Relaxed structures: C52H62Si2

Hydrostatic pressure was applied to C52H62Si2. The atoms and the lattice relaxed at each pressure.

C52H62Si2 (P-1), at 1.5 GPa, relaxed in rVV10 (VASP) (doubtful: two programs disagree under rVV10):
{"group": "P-1", "cell": {"a": 7.235, "b": 7.813, "c": 17.649, "alpha": 89.05, "beta": 81.16, "gamma": 75.85}, "sites": [["C", "2i", 0.0089, 0.1867, 0.3118], ["C", "2i", 0.0133, 0.3182, 0.7329], ["C", "2i", 0.0143, 0.0423, 0.463], ["C", "2i", 0.0426, 0.6836, 0.6201], ["C", "2i", 0.049, 0.1933, 0.8004], ["C", "2i", 0.0625, 0.596, 0.8827], ["C", "2i", 0.0773, 0.7739, 0.545], ["C", "2i", 0.1354, 0.792, 0.1411], ["C", "2i", 0.1428, 0.949, 0.4009], ["C", "2i", 0.1653, 0.4254, 0.919], ["C", "2i", 0.1758, 0.0327, 0.3243], ["C", "2i", 0.1939, 0.6832, 0.4821], ["C", "2i", 0.2403, 0.773, 0.4121], ["C", "2i", 0.2772, 0.9795, 0.9674], ["C", "2i", 0.2778, 0.3463, 0.5112], ["C", "2i", 0.2911, 0.4975, 0.4698], ["C", "2i", 0.3319, 0.457, 0.9568], ["C", "2i", 0.379, 0.6509, 0.3608], ["C", "2i", 0.379, 0.1822, 0.4787], ["C", "2i", 0.391, 0.0267, 0.8926], ["C", "2i", 0.405, 0.4792, 0.3952], ["C", "2i", 0.4238, 0.2933, 0.7707], ["C", "2i", 0.4566, 0.8674, 0.8363], ["C", "2i", 0.4804, 0.6826, 0.2906], ["C", "2i", 0.4907, 0.6854, 0.6363], ["C", "2i", 0.4964, 0.1653, 0.4065], ["H", "2i", 0.017, 0.5428, 0.2488], ["H", "2i", 0.0309, 0.7095, 0.9229], ["H", "2i", 0.0468, 0.253, 0.2584], ["H", "2i", 0.0605, 0.3864, 0.9636], ["H", "2i", 0.075, 0.4135, 0.1339], ["H", "2i", 0.0754, 0.3828, 0.3813], ["H", "2i", 0.0964, 0.0566, 0.7772], ["H", "2i", 0.1105, 0.8812, 0.0931], ["H", "2i", 0.1106, 0.6972, 0.2924], ["H", "2i", 0.1174, 0.8637, 0.6946], ["H", "2i", 0.1398, 0.2936, 0.6877], ["H", "2i", 0.1423, 0.9488, 0.9574], ["H", "2i", 0.1534, 0.6277, 0.8311], ["H", "2i", 0.1713, 0.5795, 0.6267], ["H", "2i", 0.1851, 0.3522, 0.5662], ["H", "2i", 0.1917, 0.657, 0.117], ["H", "2i", 0.2055, 0.933, 0.2783], ["H", "2i", 0.2397, 0.0867, 0.0109], ["H", "2i", 0.2513, 0.8229, 0.1679], ["H", "2i", 0.282, 0.5705, 0.9972], ["H", "2i", 0.308, 0.0803, 0.3209], ["H", "2i", 0.3323, 0.8228, 0.8227], ["H", "2i", 0.3597, 0.065, 0.5091], ["H", "2i", 0.3611, 0.8616, 0.9925], ["H", "2i", 0.3979, 0.3423, 0.9888], ["H", "2i", 0.407, 0.6951, 0.6936], ["H", "2i", 0.4266, 0.9656, 0.6169], ["H", "2i", 0.4462, 0.4861, 0.9135], ["H", "2i", 0.45, 0.2459, 0.139], ["H", "2i", 0.4627, 0.1016, 0.2179], ["H", "2i", 0.4785, 0.9396, 0.0937], ["Si", "2i", 0.2544, 0.2329, 0.8477]]}
